Relaxed structures: HfZr3N4

In HfZr3N4, one Zr atom in 12 (site 2 of 2) was replaced by Sn or W. All runs used one cell of 32 atoms, in which the atoms and the lattice relaxed.

Sn substituting for Zr (site 2 of 2) in HfZr3N4 (R-3m), 1 in 12, relaxed in PBEsol (VASP):
{"group": "R-3m", "cell": {"a": 6.448, "c": 31.612}, "sites": [["Hf", "3b", 0, 0, 0.5], ["Hf", "9d", 0, 0.5, 0.5], ["N", "6c", 0, 0, 0.1267], ["N", "6c", 0, 0, 0.3749], ["N", "18h", 0.0013, 0.5007, 0.8729], ["N", "18h", 0.0057, 0.5029, 0.3763], ["Sn", "3a", 0, 0, 0], ["Zr", "6c", 0, 0, 0.2473], ["Zr", "9e", 0, 0.5, 0], ["Zr", "18h", 0.0042, 0.5021, 0.2492]]}

W substituting for Zr (site 2 of 2) in HfZr3N4 (R-3m), 1 in 12, relaxed in PBEsol (VASP):
{"group": "R-3m", "cell": {"a": 6.391, "c": 31.35}, "sites": [["Hf", "3b", 0, 0, 0.5], ["Hf", "9d", 0, 0.5, 0.5], ["N", "6c", 0, 0, 0.1266], ["N", "6c", 0, 0, 0.3749], ["N", "18h", 0.001, 0.5005, 0.1262], ["N", "18h", 0.0027, 0.5014, 0.6258], ["W", "3a", 0, 0, 0], ["Zr", "6c", 0, 0, 0.2496], ["Zr", "9e", 0, 0.5, 0], ["Zr", "18h", 0.0027, 0.5014, 0.7493]]}
